Magnetic moments of Sr2NiWO6 (I4/m)

The starting structure is Materials Project mp-20794.

VASP relaxed the atoms and the lattice in PBE+U, with PBE PAW potentials (O, Ni_pv, Sr_sv, W_sv), a 520 eV cutoff, Gaussian smearing of 0.05 eV, U = 6.2 eV on Ni d, U = 6.2 eV on W d and 5×5×5 k-points along the computed cell's own vectors. r2SCAN was run once at that geometry, with no U, from the same starting spins. The spins are collinear and spin–orbit coupling is left out, so no moment has an orbital part. An atom's moment is the part within a sphere round it, so the atoms' moments needn't add up to the cell's. In a test, such moments on V to Ni lay typically 0.2 to 0.4 μB from measured ordered moments. In a test, a search of spin orders like the one below ended with antiparallel spins for three in four known antiferromagnets, and with parallel ones for seven in eight ferromagnets.

Computing times, on virtual CPUs of a shared Intel Xeon server
Method | k-points | Work | Runs | Total CPU time
PBE+U (VASP) | 5×5×5 | 1 cell of 20 atoms, relaxed | 8 | 5.9 h
r2SCAN (VASP) | 5×5×5 | 1 cell of 20 atoms, fixed geometry | 1 | 2.6 h
A total includes any relaxation, mostly from another method's geometry, and further runs for band edges, spin states, other properties or references, whose cells and meshes can differ.

The PBE+U formation energy is against the pure elements, each relaxed by the same method but with no U on Ni or W. It includes the fitted corrections of Wang et al. (2021) that the Materials Project uses: −0.687 eV for each O, −2.541 eV for each Ni and −4.438 eV for each W. In a test on known compounds, such values lay typically 0.05 eV per atom from measured enthalpies, and over 0.18 in one case of ten. It doesn't show whether the crystal is stable against other compounds.

The crystal is tetragonal (I4/m). Its 20-atom cell in extended XYZ format, in Å:
20
Lattice="0 5.6261 0 -2.813 2.813 4.0369 8.4391 2.813 4.0369" pbc="T T T"
O 0 5.626 2.087
O 2.813 2.813 1.95
O 1.126 7.215 4.037
O -1.126 4.037 4.037
O 1.589 4.5 4.037
O -1.589 6.752 4.037
O 2.813 8.439 6.124
O 5.626 5.626 5.987
O 6.752 7.215 4.037
O 4.5 4.037 4.037
O 7.215 4.5 4.037
O 4.037 6.752 4.037
Ni 0 0 0
Ni 2.813 2.813 4.037
Sr 0 2.813 2.018
Sr 2.813 5.626 2.018
Sr 2.813 5.626 6.055
Sr 5.626 8.439 6.055
W 0 5.626 4.037
W 5.626 5.626 4.037

Spin moments in μB, in the same order of atoms:
PBE+U: 0.02 −0.02 −0.02 0.02 −0.02 0.02 −0.02 0.02 0.02 −0.02 0.02 −0.02 1.80 −1.80 0.00 0.00 0.00 0.00 0.00 0.00
r2SCAN: 0.03 −0.03 −0.04 0.04 −0.03 0.03 −0.03 0.03 0.04 −0.04 0.03 −0.03 1.69 −1.69 0.00 0.00 0.00 0.00 0.00 0.00

Net spin moment of the 20-atom cell: PBE+U gives 0.00 μB, r2SCAN gives 0.00 μB
Formation energy: PBE+U gives −2.618 eV/atom
Volume: PBE+U gives 12.78 Å³ per atom

In PBE+U the state given has antiparallel spins that cancel, and a gap at the computed k-points. Its spins started with sizes of 3 μB on Ni. The cell was doubled to hold this order. The crystal was first relaxed from a start with parallel spins, and two other patterns of signs were then tried at that geometry. The lower lay 7 meV per atom of Ni below the first state, so it was relaxed in its turn and is the one given. The first had parallel spins, with a net moment of 4.00 μB for this cell. So small a difference leaves the true order open. The relaxation kept the symmetry of the atoms and their starting spins. Any distortions of under 0.02 Å were then averaged out.

The measured lattice constant a is 5.5601 Å (Saadon et al., 2023; the middle of 5 reports), while PBE+U gives 5.626 Å. The measured lattice constant c is 7.9131 Å (Iwanaga et al., 2000; the middle of 5 reports), while PBE+U gives 8.074 Å. The measured ordered moment of Ni is 1.9 μB at 2 K (Su et al., 2023; it includes the orbital moment), while PBE+U gives 1.80 μB. The measured magnetic order is antiferromagnetic at 2 K (Su et al., 2023).